Relaxed structures: Sc3ZnO

In Sc3ZnO, every O atom was replaced by C, N or S. Each began in the structure of Sc3ZnO, and the atoms and the lattice relaxed within its symmetry.

Sc3ZnO (Cmcm), relaxed in PBEsol:
{"group": "Cmcm", "cell": {"a": 3.282, "b": 11.301, "c": 8.697}, "sites": [["O", "4a", 0, 0, 0], ["Sc", "4c", 0, 0.048, 0.75], ["Sc", "8f", 0, 0.373, 0.5495], ["Zn", "4c", 0, 0.2541, 0.25]]}

Sc3ZnO (Cmcm), relaxed in HSE06:
{"group": "Cmcm", "cell": {"a": 3.33, "b": 11.509, "c": 8.742}, "sites": [["O", "4a", 0, 0, 0], ["Sc", "4c", 0, 0.049, 0.75], ["Sc", "8f", 0, 0.3746, 0.553], ["Zn", "4c", 0, 0.2563, 0.25]]}

Sc3ZnC (Cmcm), relaxed in PBEsol:
{"group": "Cmcm", "cell": {"a": 3.297, "b": 11.896, "c": 8.91}, "sites": [["C", "4a", 0, 0, 0], ["Sc", "4c", 0, 0.0451, 0.75], ["Sc", "8f", 0, 0.3758, 0.5462], ["Zn", "4c", 0, 0.2534, 0.25]]}

Sc3ZnC (Cmcm), relaxed in HSE06:
{"group": "Cmcm", "cell": {"a": 3.351, "b": 12.151, "c": 8.993}, "sites": [["C", "4a", 0, 0, 0], ["Sc", "4c", 0, 0.0413, 0.75], ["Sc", "8f", 0, 0.378, 0.5446], ["Zn", "4c", 0, 0.2551, 0.25]]}

Sc3ZnN (Cmcm), relaxed in PBEsol:
{"group": "Cmcm", "cell": {"a": 3.252, "b": 11.673, "c": 8.703}, "sites": [["N", "4a", 0, 0, 0], ["Sc", "4c", 0, 0.0447, 0.75], ["Sc", "8f", 0, 0.3766, 0.5472], ["Zn", "4c", 0, 0.2546, 0.25]]}

Sc3ZnN (Cmcm), relaxed in HSE06:
{"group": "Cmcm", "cell": {"a": 3.299, "b": 11.947, "c": 8.719}, "sites": [["N", "4a", 0, 0, 0], ["Sc", "4c", 0, 0.0423, 0.75], ["Sc", "8f", 0, 0.3783, 0.5474], ["Zn", "4c", 0, 0.2563, 0.25]]}

Sc3ZnS (Cmcm), relaxed in PBEsol:
{"group": "Cmcm", "cell": {"a": 3.594, "b": 11.484, "c": 9.387}, "sites": [["S", "4a", 0, 0, 0], ["Sc", "4c", 0, 0.0654, 0.75], ["Sc", "8f", 0, 0.3577, 0.5602], ["Zn", "4c", 0, 0.249, 0.25]]}

Sc3ZnS (Cmcm), relaxed in HSE06:
{"group": "Cmcm", "cell": {"a": 3.624, "b": 11.711, "c": 9.472}, "sites": [["S", "4a", 0, 0, 0], ["Sc", "4c", 0, 0.0625, 0.75], ["Sc", "8f", 0, 0.3585, 0.5601], ["Zn", "4c", 0, 0.2504, 0.25]]}

Sc3ZnC (Cmcm), held on the lattice of Sc3ZnO, relaxed in r2SCAN:
{"group": "Cmcm", "cell": {"a": 3.326, "b": 11.444, "c": 8.725}, "sites": [["C", "4a", 0, 0, 0], ["Sc", "4c", 0, 0.0488, 0.75], ["Sc", "8f", 0, 0.3729, 0.5483], ["Zn", "4c", 0, 0.2521, 0.25]]}

Sc3ZnC (Cmcm), held on the lattice of Sc3ZnO, relaxed in PBEsol:
{"group": "Cmcm", "cell": {"a": 3.282, "b": 11.301, "c": 8.697}, "sites": [["C", "4a", 0, 0, 0], ["Sc", "4c", 0, 0.0479, 0.75], ["Sc", "8f", 0, 0.3719, 0.5473], ["Zn", "4c", 0, 0.2513, 0.25]]}

Sc3ZnC (Cmcm), held on the lattice of Sc3ZnO, relaxed in HSE06:
{"group": "Cmcm", "cell": {"a": 3.33, "b": 11.508, "c": 8.743}, "sites": [["C", "4a", 0, 0, 0], ["Sc", "4c", 0, 0.0451, 0.75], ["Sc", "8f", 0, 0.3738, 0.5464], ["Zn", "4c", 0, 0.2527, 0.25]]}
